Relaxed structures: Pb3SnSSe3

In Pb3SnSSe3, every Pb atom was replaced by Mg, Ge or Cd. Each began in the structure of Pb3SnSSe3, and the atoms and the lattice relaxed within its symmetry.

Pb3SnSSe3 (Cm), relaxed in r2SCAN (VASP):
{"group": "Cm", "cell": {"a": 14.284, "b": 4.305, "c": 7.462, "beta": 100.04}, "sites": [["Pb", "2a", 0.2545, 0.5, 0.2426], ["Pb", "2a", 0.4975, 0.5, 0.0032], ["Pb", "2a", 0.4983, 0, 0.4931], ["S", "2a", 0.3739, 0, 0.1211], ["Se", "2a", 0.1244, 0.5, 0.8721], ["Se", "2a", 0.1291, 0, 0.383], ["Se", "2a", 0.3716, 0.5, 0.6308], ["Sn", "2a", 0.2507, 0, 0.754]]}

Ge3SnSSe3 (Cm), relaxed in PBEsol (VASP):
{"group": "Cm", "cell": {"a": 13.41, "b": 3.951, "c": 6.86, "beta": 99.78}, "sites": [["Ge", "2a", 0.2342, 0, 0.7485], ["Ge", "2a", 0.4927, 0, 0.5071], ["Ge", "2a", 0.4968, 0.5, 0.9883], ["S", "2a", 0.1323, 0.5, 0.8634], ["Se", "2a", 0.1251, 0, 0.391], ["Se", "2a", 0.3814, 0.5, 0.6376], ["Se", "2a", 0.3939, 0, 0.126], ["Sn", "2a", 0.2437, 0.5, 0.2382]]}

Cd3SnSSe3 (Cm), relaxed in r2SCAN (VASP):
{"group": "Cm", "cell": {"a": 13.381, "b": 4.053, "c": 6.993, "beta": 100.31}, "sites": [["Cd", "2a", 0.0018, 0.5, 0.4897], ["Cd", "2a", 0.2543, 0.5, 0.2461], ["Cd", "2a", 0.492, 0.5, 0.0072], ["S", "2a", 0.3764, 0, 0.1313], ["Se", "2a", 0.1197, 0.5, 0.8865], ["Se", "2a", 0.1236, 0, 0.3656], ["Se", "2a", 0.3826, 0.5, 0.6164], ["Sn", "2a", 0.2495, 0, 0.7574]]}

Cd3SnSSe3 (Cm), held on the lattice of Pb3SnSSe3, relaxed in PBEsol (VASP):
{"group": "Cm", "cell": {"a": 14.097, "b": 4.248, "c": 7.366, "beta": 100.05}, "sites": [["Cd", "2a", 0.0622, 0, 0.0945], ["Cd", "2a", 0.2946, 0.5, 0.1726], ["Cd", "2a", 0.4648, 0, 0.4595], ["S", "2a", 0.3907, 0, 0.1113], ["Se", "2a", 0.0807, 0, 0.4554], ["Se", "2a", 0.1294, 0.5, 0.937], ["Se", "2a", 0.3325, 0.5, 0.547], ["Sn", "2a", 0.2451, 0, 0.7228]]}
